Relaxed structures: Hf2TiO6

In Hf2TiO6, every Hf atom was replaced by Si, Ge or Nb. Each began in the structure of Hf2TiO6, and the atoms and the lattice relaxed within its symmetry.

Hf2TiO6 (P-3m1), unstable to distortion according to a learned potential, relaxed in PBEsol (VASP):
{"group": "P-3m1", "cell": {"a": 3.516, "c": 8.478}, "sites": [["Hf", "2d", "1/3", "2/3", 0.8256], ["O", "2c", 0, 0, 0.2607], ["O", "2d", "1/3", "2/3", 0.0869], ["O", "2d", "1/3", "2/3", 0.5731], ["Ti", "1b", 0, 0, 0.5]]}

Si2TiO6 (P-3m1), unstable to distortion according to a learned potential, relaxed in PBEsol (VASP):
{"group": "P-3m1", "cell": {"a": 3.455, "c": 7.261}, "sites": [["O", "2c", 0, 0, 0.2274], ["O", "2d", "1/3", "2/3", 0.0837], ["O", "2d", "1/3", "2/3", 0.5983], ["Si", "2d", "1/3", "2/3", 0.8425], ["Ti", "1b", 0, 0, 0.5]]}

Ge2TiO6 (P-3m1), held on the lattice of Hf2TiO6, relaxed in PBEsol (VASP):
{"group": "P-3m1", "cell": {"a": 3.516, "c": 8.478}, "sites": [["Ge", "2d", "1/3", "2/3", 0.8355], ["O", "2c", 0, 0, 0.2479], ["O", "2d", "1/3", "2/3", 0.0826], ["O", "2d", "1/3", "2/3", 0.5861], ["Ti", "1b", 0, 0, 0.5]]}
